Relaxed structures: InN

A uniaxial stress strained InN along [111]. Positive strain is tensile. The atoms and the rest of the lattice relaxed, so that the only stress is the imposed one.

InN (F-43m), relaxed in MS0 (VASP):
{"group": "F-43m", "cell": {"a": 5.012}, "sites": [["In", "4a", 0, 0, 0], ["N", "4d", 0.25, 0.25, 0.75]]}

InN (F-43m), -2.4% uniaxial strain along [111], relaxed in r2SCAN (VASP):
{"group": "R3m", "cell": {"a": 3.56, "c": 8.46}, "sites": [["In", "3a", 0, 0, 0.0021], ["N", "3a", 0, 0, 0.7479]]}

InN (F-43m), -2.4% uniaxial strain along [111], relaxed in PBEsol (Quantum ESPRESSO):
{"group": "R3m", "cell": {"a": 3.552, "c": 8.439}, "sites": [["In", "3a", 0, 0, 0.0021], ["N", "3a", 0, 0, 0.7479]]}

InN (F-43m), -2.4% uniaxial strain along [111], relaxed in LDA (VASP):
{"group": "R3m", "cell": {"a": 3.52, "c": 8.362}, "sites": [["In", "3a", 0, 0, 0.0022], ["N", "3a", 0, 0, 0.7478]]}

InN (F-43m), -2.4% uniaxial strain along [111], relaxed in MS0 (VASP):
{"group": "R3m", "cell": {"a": 3.568, "c": 8.473}, "sites": [["In", "3a", 0, 0, 0.0021], ["N", "3a", 0, 0, 0.7479]]}

InN (F-43m), -2.4% uniaxial strain along [111], relaxed in r2SCAN+D4 (VASP):
{"group": "R3m", "cell": {"a": 3.552, "c": 8.438}, "sites": [["In", "3a", 0, 0, 0.0021], ["N", "3a", 0, 0, 0.7479]]}

InN (F-43m), -1.2% uniaxial strain along [111], relaxed in r2SCAN (VASP):
{"group": "R3m", "cell": {"a": 3.549, "c": 8.564}, "sites": [["In", "3a", 0, 0, 0.001], ["N", "3a", 0, 0, 0.749]]}

InN (F-43m), -1.2% uniaxial strain along [111], relaxed in PBEsol (Quantum ESPRESSO):
{"group": "R3m", "cell": {"a": 3.541, "c": 8.542}, "sites": [["In", "3a", 0, 0, 0.001], ["N", "3a", 0, 0, 0.749]]}

InN (F-43m), -1.2% uniaxial strain along [111], relaxed in LDA (VASP):
{"group": "R3m", "cell": {"a": 3.509, "c": 8.465}, "sites": [["In", "3a", 0, 0, 0.0011], ["N", "3a", 0, 0, 0.7489]]}

InN (F-43m), -1.2% uniaxial strain along [111], relaxed in MS0 (VASP):
{"group": "R3m", "cell": {"a": 3.556, "c": 8.577}, "sites": [["In", "3a", 0, 0, 0.001], ["N", "3a", 0, 0, 0.749]]}

InN (F-43m), -1.2% uniaxial strain along [111], relaxed in r2SCAN+D4 (VASP):
{"group": "R3m", "cell": {"a": 3.541, "c": 8.542}, "sites": [["In", "3a", 0, 0, 0.001], ["N", "3a", 0, 0, 0.749]]}

InN (F-43m), +1.2% uniaxial strain along [111], relaxed in r2SCAN (VASP):
{"group": "R3m", "cell": {"a": 3.528, "c": 8.772}, "sites": [["In", "3a", 0, 0, 0.9991], ["N", "3a", 0, 0, 0.7509]]}

InN (F-43m), +1.2% uniaxial strain along [111], relaxed in PBEsol (Quantum ESPRESSO):
{"group": "R3m", "cell": {"a": 3.519, "c": 8.75}, "sites": [["In", "3a", 0, 0, 0.9991], ["N", "3a", 0, 0, 0.7509]]}

InN (F-43m), +1.2% uniaxial strain along [111], relaxed in LDA (VASP):
{"group": "R3m", "cell": {"a": 3.487, "c": 8.671}, "sites": [["In", "3a", 0, 0, 0.001], ["N", "3a", 0, 0, 0.249]]}

InN (F-43m), +1.2% uniaxial strain along [111], relaxed in MS0 (VASP):
{"group": "R3m", "cell": {"a": 3.533, "c": 8.785}, "sites": [["In", "3a", 0, 0, 0.0011], ["N", "3a", 0, 0, 0.2489]]}

InN (F-43m), +1.2% uniaxial strain along [111], relaxed in r2SCAN+D4 (VASP):
{"group": "R3m", "cell": {"a": 3.519, "c": 8.75}, "sites": [["In", "3a", 0, 0, 0.0009], ["N", "3a", 0, 0, 0.2491]]}

InN (F-43m), +2.4% uniaxial strain along [111], relaxed in r2SCAN (VASP):
{"group": "R3m", "cell": {"a": 3.519, "c": 8.876}, "sites": [["In", "3a", 0, 0, 0.9983], ["N", "3a", 0, 0, 0.7517]]}

InN (F-43m), +2.4% uniaxial strain along [111], relaxed in PBEsol (Quantum ESPRESSO):
{"group": "R3m", "cell": {"a": 3.509, "c": 8.854}, "sites": [["In", "3a", 0, 0, 0.9982], ["N", "3a", 0, 0, 0.7518]]}

InN (F-43m), +2.4% uniaxial strain along [111], relaxed in LDA (VASP):
{"group": "R3m", "cell": {"a": 3.477, "c": 8.774}, "sites": [["In", "3a", 0, 0, 0.0018], ["N", "3a", 0, 0, 0.2482]]}

InN (F-43m), +2.4% uniaxial strain along [111], relaxed in MS0 (VASP):
{"group": "R3m", "cell": {"a": 3.522, "c": 8.89}, "sites": [["In", "3a", 0, 0, 0.0019], ["N", "3a", 0, 0, 0.2481]]}

InN (F-43m), +2.4% uniaxial strain along [111], relaxed in r2SCAN+D4 (VASP):
{"group": "R3m", "cell": {"a": 3.509, "c": 8.853}, "sites": [["In", "3a", 0, 0, 0.9982], ["N", "3a", 0, 0, 0.7518]]}

InN (F-43m), +2.4% uniaxial strain along [111], other dimensions held, relaxed in r2SCAN (VASP):
{"group": "R3m", "cell": {"a": 3.539, "c": 8.876}, "sites": [["In", "3a", 0, 0, 0.9986], ["N", "3a", 0, 0, 0.7514]]}

InN (F-43m), +2.4% uniaxial strain along [111], other dimensions held, relaxed in PBEsol (Quantum ESPRESSO):
{"group": "R3m", "cell": {"a": 3.53, "c": 8.854}, "sites": [["In", "3a", 0, 0, 0.0014], ["N", "3a", 0, 0, 0.2486]]}

InN (F-43m), +2.4% uniaxial strain along [111], other dimensions held, relaxed in LDA (VASP):
{"group": "R3m", "cell": {"a": 3.498, "c": 8.774}, "sites": [["In", "3a", 0, 0, 0.0014], ["N", "3a", 0, 0, 0.2486]]}

InN (F-43m), +2.4% uniaxial strain along [111], other dimensions held, relaxed in MS0 (VASP):
{"group": "R3m", "cell": {"a": 3.544, "c": 8.89}, "sites": [["In", "3a", 0, 0, 0.9985], ["N", "3a", 0, 0, 0.7515]]}

InN (F-43m), +2.4% uniaxial strain along [111], other dimensions held, relaxed in r2SCAN+D4 (VASP):
{"group": "R3m", "cell": {"a": 3.53, "c": 8.853}, "sites": [["In", "3a", 0, 0, 0.9986], ["N", "3a", 0, 0, 0.7514]]}
